Computed properties of Ba2Sr2AsBiO (Imm2)

This crystal was derived from Sr4PBiO (I4mm) by replacing P by As, then replacing 50% of the Sr by Ba in an ordered pattern.

We optimised the atoms and lattice with plane-wave HSE06 in our DFT code, keeping the symmetry. For comparison we relaxed it with r2SCAN (our DFT code) and the machine-learned potential SevenNet-l3i5.

Computing times, on virtual CPUs of a shared AMD EPYC server
Method | k-points | One run
HSE06 (our DFT code) | 5×5×5 | 54 s on 4 CPUs
r2SCAN (our DFT code) | 6×6×6 | 95 s on 1 CPU
r2SCAN+D3(BJ)-ATM (our DFT code) | 6×6×6 | 49 s on 1 CPU
HISS (our DFT code) | 3×3×3 | 61 s on 1 CPU
SevenNet-l3i5 | n/a | under 1 s on 1 CPU
One run is the wall time to compute the 7-atom cell from scratch, at fixed geometry with those k-points, plus any analysis of its bands, orbitals and charges, which differs between methods. Semilocal runs correct the energies, forces and stresses of HSE06 (our DFT code) and HISS (our DFT code) for a coarse k-mesh, and a single run's time leaves them out.

Spin-orbit coupling is left out of the properties listed below, though the crystal holds Bi.

The crystal is orthorhombic (Imm2). Its primitive cell in POSCAR format:
Ba2Sr2AsBiO
1.0
0 -5.0477 0
-5.0778 0 0
2.5389 -2.5238 -8.9589
O As Sr Ba Bi
1 1 2 2 1
Direct
0.1361 0.8639 0.7278
0.5355 0.4645 0.929
0.0018 0.9982 0.9964
0.6541 0.8459 0.6917
0.3563 0.6437 0.2874
0.1623 0.3377 0.6754
0.806 0.194 0.3881

Property | Method and value
Band gap (eV) | HSE06 gives 1.28, r2SCAN gives 1.07
Formation energy (eV/atom) | HSE06 gives −1.644, r2SCAN gives −1.757, SevenNet-l3i5 gives −1.516
Volume per atom (Å³) | HSE06 gives 32.80, r2SCAN gives 32.92, SevenNet-l3i5 gives 33.92
Harmonic-mean electron mass (m_e) | r2SCAN gives 0.255
Harmonic-mean hole mass (m_e) | r2SCAN gives 0.32

In HSE06 the gap is direct. PBEsol in our DFT code disagrees on the band gap, giving 0.62 eV. Local-orbital PBEsol in the program CP2K disagrees on the band gap, giving 0.63 eV.

At 0 K, HSE06 finds no imaginary vibration at the zone centre, though SevenNet-l3i5 finds it unstable, with imaginary vibration at the zone centre (down to 29i cm⁻¹). Its HSE06 energy of mixing from Sr4AsBiO and Ba4AsBiO in the I4mm structure is +11 meV/atom.